Relaxed structures: NbMoW5

Biaxial strain was applied to NbMoW5 in the (001) plane. Positive strain is tensile. Indices refer to the conventional cell of the ordered crystal (Cm). On the hexagonal axes of the simpler crystal in which Mo and W aren't told apart, (001) is of the type {0001}. The atoms and the rest of the lattice relaxed, so that the only stress is the imposed one.

NbMoW5 (Cm), -3% biaxial strain in the (001) plane, relaxed in r2SCAN (VASP):
{"group": "Cm", "cell": {"a": 7.574, "b": 4.371, "c": 7.105, "beta": 110.83}, "sites": [["Mo", "2a", 0.1436, 0, 0.4307], ["Nb", "2a", 0.0002, 0, 0.0005], ["W", "2a", 0.0715, 0.5, 0.7143], ["W", "2a", 0.2151, 0.5, 0.1455], ["W", "2a", 0.2848, 0, 0.8542], ["W", "2a", 0.3561, 0.5, 0.5684], ["W", "2a", 0.4288, 0, 0.2864]]}

NbMoW5 (Cm), -3% biaxial strain in the (001) plane, relaxed in PBEsol (VASP) (doubtful: it relaxed to a cell whose proportions differ from the given one's by over 8%):
{"group": "Cm", "cell": {"a": 7.528, "b": 4.345, "c": 7.056, "beta": 110.83}, "sites": [["Mo", "2a", 0.3565, 0.5, 0.5695], ["Nb", "2a", 0.4998, 0.5, 0.9994], ["W", "2a", 0.0712, 0.5, 0.7134], ["W", "2a", 0.1439, 0, 0.4315], ["W", "2a", 0.2152, 0.5, 0.1455], ["W", "2a", 0.285, 0, 0.8548], ["W", "2a", 0.4285, 0, 0.2858]]}

NbMoW5 (Cm), -1.5% biaxial strain in the (001) plane, relaxed in r2SCAN (VASP):
{"group": "Cm", "cell": {"a": 7.691, "b": 4.438, "c": 7.014, "beta": 111.44}, "sites": [["Mo", "2a", 0.1437, 0, 0.4309], ["Nb", "2a", 0.0002, 0, 0.0006], ["W", "2a", 0.0715, 0.5, 0.7143], ["W", "2a", 0.2151, 0.5, 0.1455], ["W", "2a", 0.2847, 0, 0.8541], ["W", "2a", 0.3561, 0.5, 0.5682], ["W", "2a", 0.4288, 0, 0.2863]]}

NbMoW5 (Cm), -1.5% biaxial strain in the (001) plane, relaxed in PBEsol (VASP) (doubtful: it relaxed to a cell whose proportions differ from the given one's by over 8%):
{"group": "Cm", "cell": {"a": 7.644, "b": 4.412, "c": 6.968, "beta": 111.46}, "sites": [["Mo", "2a", 0.1436, 0, 0.4306], ["Nb", "2a", 0.0002, 0, 0.0006], ["W", "2a", 0.0714, 0.5, 0.7141], ["W", "2a", 0.215, 0.5, 0.1453], ["W", "2a", 0.2848, 0, 0.8544], ["W", "2a", 0.3561, 0.5, 0.5685], ["W", "2a", 0.4288, 0, 0.2865]]}

NbMoW5 (Cm), +1.5% biaxial strain in the (001) plane, relaxed in r2SCAN (VASP):
{"group": "Cm", "cell": {"a": 7.925, "b": 4.573, "c": 6.881, "beta": 112.66}, "sites": [["Mo", "2a", 0.1437, 0, 0.4312], ["Nb", "2a", 0.0003, 0, 0.0008], ["W", "2a", 0.0715, 0.5, 0.7143], ["W", "2a", 0.2151, 0.5, 0.1454], ["W", "2a", 0.2846, 0, 0.854], ["W", "2a", 0.356, 0.5, 0.5682], ["W", "2a", 0.4287, 0, 0.2861]]}

NbMoW5 (Cm), +1.5% biaxial strain in the (001) plane, relaxed in PBEsol (VASP) (doubtful: it relaxed to a cell whose proportions differ from the given one's by over 8%):
{"group": "Cm", "cell": {"a": 7.877, "b": 4.546, "c": 6.838, "beta": 112.66}, "sites": [["Mo", "2a", 0.3564, 0.5, 0.5692], ["Nb", "2a", 0.4997, 0.5, 0.9991], ["W", "2a", 0.0713, 0.5, 0.7138], ["W", "2a", 0.1438, 0, 0.4314], ["W", "2a", 0.2153, 0.5, 0.1458], ["W", "2a", 0.2849, 0, 0.8548], ["W", "2a", 0.4286, 0, 0.2858]]}

NbMoW5 (Cm), +3% biaxial strain in the (001) plane, relaxed in r2SCAN (VASP):
{"group": "Cm", "cell": {"a": 8.042, "b": 4.641, "c": 6.833, "beta": 113.17}, "sites": [["Mo", "2a", 0.1437, 0, 0.4313], ["Nb", "2a", 0.0003, 0, 0.0009], ["W", "2a", 0.0715, 0.5, 0.7143], ["W", "2a", 0.2152, 0.5, 0.1454], ["W", "2a", 0.2846, 0, 0.854], ["W", "2a", 0.3561, 0.5, 0.5682], ["W", "2a", 0.4287, 0, 0.286]]}

NbMoW5 (Cm), +3% biaxial strain in the (001) plane, relaxed in PBEsol (VASP) (doubtful: it relaxed to a cell whose proportions differ from the given one's by over 8%):
{"group": "Cm", "cell": {"a": 7.993, "b": 4.613, "c": 6.79, "beta": 113.17}, "sites": [["Mo", "2a", 0.3564, 0.5, 0.5691], ["Nb", "2a", 0.4997, 0.5, 0.999], ["W", "2a", 0.0713, 0.5, 0.714], ["W", "2a", 0.1438, 0, 0.4314], ["W", "2a", 0.2153, 0.5, 0.1459], ["W", "2a", 0.2849, 0, 0.8548], ["W", "2a", 0.4286, 0, 0.2858]]}

NbMoW5 (Cm), +3% biaxial strain in the (001) plane, other dimensions held, relaxed in r2SCAN (VASP):
{"group": "Cm", "cell": {"a": 8.042, "b": 4.641, "c": 6.969, "beta": 112.66}, "sites": [["Mo", "2a", 0.3561, 0.5, 0.5684], ["Nb", "2a", 0.4998, 0.5, 0.9993], ["W", "2a", 0.0714, 0.5, 0.714], ["W", "2a", 0.1441, 0, 0.4322], ["W", "2a", 0.2155, 0.5, 0.1463], ["W", "2a", 0.2847, 0, 0.8541], ["W", "2a", 0.4285, 0, 0.2857]]}

NbMoW5 (Cm), +3% biaxial strain in the (001) plane, other dimensions held, relaxed in PBEsol (VASP) (doubtful: it relaxed to a cell whose proportions differ from the given one's by over 8%):
{"group": "Cm", "cell": {"a": 7.993, "b": 4.613, "c": 6.925, "beta": 112.68}, "sites": [["Mo", "2a", 0.3562, 0.5, 0.5687], ["Nb", "2a", 0.4997, 0.5, 0.9993], ["W", "2a", 0.0713, 0.5, 0.714], ["W", "2a", 0.1439, 0, 0.4318], ["W", "2a", 0.2154, 0.5, 0.1461], ["W", "2a", 0.2848, 0, 0.8544], ["W", "2a", 0.4286, 0, 0.2858]]}
